Crystal record: SnSi7C2Ge6 (Imm2)

The starting structure is that of SiGe (F-43m), with 1/8 of the Si replaced by Sn and 1/4 of the Ge replaced by C in one ordered arrangement.

Method
The geometry is from r2SCAN (our DFT code, 500 eV cutoff) under symmetry constraints. Values from PBEsol (our DFT code) and the machine-learned potential MACE-MPA-0 follow a separate relaxation.

Computing times, on virtual CPUs of a shared AMD EPYC server
Method | k-points | One run
r2SCAN (our DFT code) | 6×6×6 | 2.9 min on 1 CPU
PBEsol (our DFT code) | 6×6×6 | 1.7 min on 1 CPU
TPSS (VASP) | 6×6×6 | not given
HSE06 (our DFT code) | 6×6×6 | 81 s on 12 CPUs
MACE-MPA-0 | n/a | under 1 s on 1 CPU
One run is the wall time to compute the 16-atom cell from scratch, at fixed geometry with those k-points, plus any analysis of its bands, orbitals and charges, which differs between methods.

The formation energy's elemental references include diamond-cubic C. The density of states is a broadened average over interpolated bands, and can be 20% or more from the value at the Fermi level itself.

Structure
{"space_group": "Imm2 (No. 44)", "abc_angstrom": [7.538, 7.585, 10.651], "angles": [90, 90, 90], "sites": [["C", "4d", 0, 0.2542, 0.6279], ["Si", "8e", 0.2824, 0.2487, 0.2368], ["Si", "2a", 0, 0, 0.9978], ["Si", "2b", 0.5, 0, 0.0228], ["Si", "2a", 0, 0, 0.5209], ["Ge", "4d", 0, 0.2327, 0.1367], ["Ge", "4c", 0.2502, 0, 0.8719], ["Ge", "4c", 0.2379, 0, 0.3668], ["Sn", "2b", 0, 0.5, 0.0048]]}

Properties
Property | r2SCAN | PBEsol | MACE-MPA-0
Formation energy (eV/atom) | 0.348 | 0.331 | 0.273
Volume per atom (Å³) | 19.03 | 18.79 | 19.28
Bulk modulus (GPa) | n/a | n/a | 69
Density of states within 0.4 eV of E_F (states/eV per atom) | 0.15 | 0.23 | n/a
Highest phonon at Γ (cm⁻¹) | 588 | 588 | 472

It has no band gap in r2SCAN. It has none in HSE06 either.

Stability
At 0 K, r2SCAN finds no imaginary vibration at the zone centre, though PBEsol finds a vibration that is very soft or unstable. In r2SCAN it is unstable against its elements.